Relaxed structures: Mn3WO6

One point defect at a time was put into Mn3WO6: O interstitial; Mn interstitial. The perfect cell has 40 atoms. Its lattice was held, and the atoms relaxed.

Mn3WO6 (R-3), spin-polarized, not the ground state, relaxed in HSE06:
{"group": "R-3", "cell": {"a": 8.876, "c": 10.508}, "sites": [["Mn", "18f", 0.0389, 0.2681, 0.2112], ["O", "18f", 0.0197, 0.1815, 0.8906], ["O", "18f", 0.0285, 0.1929, 0.3999], ["W", "3a", 0, 0, 0], ["W", "3b", 0, 0, 0.5]]}

Mn3WO6 (R-3), spin-polarized, not the ground state, relaxed in PBEsol:
{"group": "R-3", "cell": {"a": 8.799, "c": 10.32}, "sites": [["Mn", "18f", 0.0388, 0.2692, 0.2107], ["O", "18f", 0.0139, 0.1821, 0.8867], ["O", "18f", 0.0237, 0.195, 0.398], ["W", "3a", 0, 0, 0], ["W", "3b", 0, 0, 0.5]]}

A neutral O interstitial in Mn3WO6 (R-3), 40-atom cell, spin-polarized, not the ground state, relaxed in HSE06:
41
Lattice="0 -5.1245 -7.0055 4.4379 -2.5622 7.0055 -4.4379 -2.5622 7.0055" pbc="T T T"
O 0.575 -4.388 -3.699
O -1.122 -6.338 -2.821
O 1.747 -5.893 -2.546
W 0.018 -5.073 -2.005
O 1.016 -3.839 -0.901
O 0.366 -6.512 -0.678
O -1.606 -4.798 -0.717
W -4.348 -7.705 0.076
O -3.495 -6.331 0.824
O 2.954 -7.512 1.133
O 0.704 -1.415 1.126
Mn 0.794 -7.127 1.233
Mn 1.305 -3.472 1.16
Mn -2.139 -4.825 1.324
Mn -1.442 -1.784 2.194
O 1.522 -5.295 2.33
O -0.568 -3.706 2.321
O -0.898 -6.351 2.436
Mn 3.59 -5.719 2.383
Mn -2.252 -7.99 2.466
W 0.049 -5.083 3.564
O 3.395 -5.937 4.485
O -1.48 -4.881 4.635
O 0.956 -3.773 4.63
O 0.605 -6.483 4.717
Mn -3.597 -4.632 4.696
Mn 1.296 -8.492 4.76
Mn 2.366 -2.415 5.009
O -0.669 -8.993 5.721
Mn -1.342 -6.952 5.701
Mn -0.884 -2.992 5.745
O -3.013 -2.838 5.738
Mn 2.358 -5.545 5.929
O 3.368 -3.789 5.882
O -1.018 -6.346 7.628
O 1.622 -5.325 7.664
O -0.629 -3.646 7.711
W -0.086 -5.13 8.749
O 0.637 -6.653 9.7
O 0.965 -3.872 9.761
O -1.524 -5.013 9.875

A neutral O interstitial in Mn3WO6 (R-3), 40-atom cell, spin-polarized, not the ground state, relaxed in PBEsol:
41
Lattice="0 -5.0803 -6.8799 4.3997 -2.5401 6.8799 -4.3997 -2.5401 6.8799" pbc="T T T"
O 0.599 -4.322 -3.665
O -1.091 -6.332 -2.806
O 1.761 -5.79 -2.458
W -0.003 -5.016 -1.932
O 0.982 -3.735 -0.848
O -1.625 -4.769 -0.69
O 0.333 -6.446 -0.612
W -4.299 -7.624 0.061
O -3.589 -6.129 0.825
O 2.892 -7.5 1.133
Mn 0.806 -7.094 1.212
Mn 1.326 -3.399 1.171
O 0.761 -1.379 1.163
Mn -2.133 -4.81 1.283
Mn -1.438 -1.769 2.151
O -0.916 -6.34 2.334
O 1.552 -5.233 2.25
O -0.605 -3.671 2.25
Mn -2.249 -7.946 2.427
Mn 3.581 -5.713 2.358
W 0.027 -5.069 3.466
O 3.286 -5.941 4.32
O 0.6 -6.473 4.638
O -1.491 -4.88 4.597
O 0.942 -3.765 4.63
Mn 1.317 -8.421 4.689
Mn -3.53 -4.571 4.661
Mn 2.376 -2.427 4.853
O -0.611 -8.912 5.538
Mn -1.337 -6.922 5.589
Mn -0.828 -2.99 5.635
O 3.449 -3.79 5.716
O -2.869 -2.756 5.661
Mn 2.239 -5.466 5.77
O -0.998 -6.319 7.452
O 1.626 -5.246 7.559
O -0.631 -3.589 7.557
W -0.075 -5.095 8.589
O 0.637 -6.591 9.6
O 0.932 -3.788 9.628
O -1.611 -4.982 9.671

A neutral O interstitial in Mn3WO6 (R-3), 40-atom cell, spin-polarized, not the ground state, relaxed in r2SCAN:
41
Lattice="0 -5.1121 -6.951 4.4272 -2.556 6.951 -4.4272 -2.556 6.951" pbc="T T T"
O 0.604 -4.341 -3.678
O -1.101 -6.343 -2.825
O 1.751 -5.86 -2.513
W 0.006 -5.053 -1.97
O 1 -3.794 -0.876
O -1.62 -4.791 -0.709
O 0.349 -6.487 -0.641
W -4.325 -7.679 0.064
O -3.549 -6.24 0.829
O 2.932 -7.518 1.131
Mn 0.806 -7.131 1.227
Mn 1.326 -3.436 1.175
O 0.733 -1.393 1.155
Mn -2.142 -4.818 1.297
Mn -1.442 -1.776 2.169
O 1.535 -5.278 2.295
O -0.584 -3.692 2.298
Mn -2.255 -7.986 2.447
O -0.912 -6.355 2.387
Mn 3.596 -5.724 2.366
W 0.03 -5.093 3.515
O 3.335 -5.954 4.391
O -1.488 -4.891 4.625
Mn 1.315 -8.47 4.736
O 0.596 -6.496 4.683
Mn -3.576 -4.613 4.686
O 0.959 -3.801 4.657
Mn 2.381 -2.432 4.931
O -0.638 -8.966 5.637
Mn -1.348 -6.955 5.653
Mn -0.851 -3.002 5.697
O -2.938 -2.797 5.709
Mn 2.276 -5.508 5.834
O 3.44 -3.8 5.801
O -1.003 -6.361 7.557
O 1.618 -5.287 7.619
O -0.654 -3.625 7.654
W -0.081 -5.122 8.681
O 0.648 -6.626 9.665
O 0.943 -3.829 9.706
O -1.579 -5.023 9.783

A neutral Mn interstitial in Mn3WO6 (R-3), 40-atom cell, spin-polarized, not the ground state, relaxed in HSE06:
41
Lattice="0 -5.1245 -7.0055 4.4379 -2.5622 7.0055 -4.4379 -2.5622 7.0055" pbc="T T T"
O -0.952 -6.375 -2.823
O -0.616 -3.566 -2.843
O 1.696 -5.34 -2.679
W 0 -5.083 -1.744
O 0.615 -6.715 -0.689
O -1.763 -4.839 -0.715
O 0.889 -3.9 -0.615
Mn -1.359 -6.665 0.11
O -3.402 -6.396 1.135
O 3.085 -7.469 1.168
O 0.712 -1.352 1.157
Mn 1.088 -7.121 1.299
Mn 1.388 -3.322 1.297
Mn -2.331 -4.522 1.411
O -0.853 -6.404 2.109
Mn 3.661 -5.522 2.188
O 1.591 -5.249 2.185
Mn -1.322 -1.708 2.189
Mn -2.355 -7.891 2.409
O -0.622 -3.684 2.351
W 0.065 -5.175 3.392
O 0.569 -6.525 4.576
O -1.606 -5.056 4.562
O 1.11 -3.928 4.558
Mn 1.346 -8.445 4.677
Mn -3.591 -4.647 4.662
Mn 2.262 -2.235 4.801
Mn -0.718 -3.305 5.247
Mn -1.364 -6.866 5.692
Mn 2.255 -5.397 5.651
O 3.7 -3.799 5.847
O -0.555 -8.845 5.854
O -2.753 -2.592 5.877
W -4.361 -2.557 6.967
O -0.672 -3.669 7.459
O -0.929 -6.345 7.66
O 1.629 -5.162 7.662
W -0.048 -4.954 8.617
O 0.595 -6.466 9.749
O 1.001 -3.706 9.675
O -1.523 -4.745 9.773

A neutral Mn interstitial in Mn3WO6 (R-3), 40-atom cell, spin-polarized, not the ground state, relaxed in r2SCAN:
41
Lattice="0 -5.1121 -6.951 4.4272 -2.556 6.951 -4.4272 -2.556 6.951" pbc="T T T"
O -0.926 -6.407 -2.81
O -0.655 -3.592 -2.82
O 1.673 -5.306 -2.676
W -0.012 -5.11 -1.707
O -1.779 -4.838 -0.707
O 0.74 -6.645 -0.644
O 0.87 -3.835 -0.625
Mn -1.255 -6.649 0.075
O 3.083 -7.454 1.193
O -3.4 -6.36 1.15
O 0.723 -1.364 1.15
Mn 1.119 -7.101 1.332
Mn 1.382 -3.311 1.276
Mn -2.344 -4.534 1.39
O -0.819 -6.404 2.099
Mn 3.65 -5.512 2.179
O 1.59 -5.204 2.192
Mn -1.311 -1.709 2.159
O -0.651 -3.677 2.296
Mn -2.337 -7.861 2.369
W 0.046 -5.136 3.391
O -1.658 -5.102 4.491
O 1.09 -3.888 4.538
Mn 1.329 -8.41 4.649
O 0.58 -6.488 4.591
Mn -3.626 -4.67 4.65
Mn 2.273 -2.227 4.762
Mn -0.78 -3.352 5.156
Mn 2.25 -5.374 5.617
Mn -1.377 -6.873 5.657
O -0.561 -8.813 5.778
O 3.678 -3.79 5.772
O -2.721 -2.561 5.82
W -4.331 -2.543 6.913
O -0.668 -3.652 7.353
O -0.933 -6.351 7.594
O 1.648 -5.145 7.601
W -0.047 -4.938 8.547
O 0.996 -3.675 9.616
O 0.589 -6.453 9.695
O -1.546 -4.724 9.693
